Crystal record: GeZnSSe (Pmm2)

This crystal was derived from PbSnSSe (Pmm2; itself made from PbS by substitution) by replacing Sn by Zn, then replacing Pb by Ge.

How was it computed?
GPAW relaxed the cell in PBE, with GPAW's PBE PAW data sets, plane waves to 550 eV, Gaussian smearing of 0.1 eV. A copy was also relaxed with the machine-learned potential PET-MAD-S 1.6.

Computing times, on virtual CPUs of a shared server
Method | k-points | One run
PBE (GPAW) | 9×7×8 | 93 s on 2 CPUs
rSCAN (VASP) | 9×7×8 | not given
HSEsol (VASP) | 5×4×4 | not given
PET-MAD-S 1.6 | n/a | under 1 s on 1 CPU
One run is the wall time to compute the 4-atom cell from scratch, at fixed geometry with those k-points, plus any analysis of its bands, orbitals and charges, which differs between methods.

A machine-learned potential finds that this structure, once disturbed, distorts and gains at least 34 meV per atom. The density of states is a broadened average over interpolated bands, and can be 20% or more from the value at the Fermi level itself. The formation energy's elemental references include the S8 molecule.

Where are the atoms?
The crystal is orthorhombic, Pmm2 (No. 25), with a = 3.910 Å, b = 5.200 Å, c = 4.175 Å. Its sites are S 1b (0, 1/2, 0.190); Se 1c (1/2, 0, 0.676); Zn 1d (1/2, 1/2, 0.884); Ge 1a (0, 0, 0.250).

What does the calculation predict?
Method | Formation energy (eV/atom) | Volume per atom (Å³) | Density of states at E_F (states/eV per atom)
PBE | −0.358 | 21.22 | 0.08
PET-MAD-S 1.6 | −0.405 | 21.02 | n/a

It has no band gap in PBE.

What is known of its stability?
At 0 K, PET-MAD-S 1.6 finds it unstable, with imaginary vibration at the zone centre (down to 88i cm⁻¹).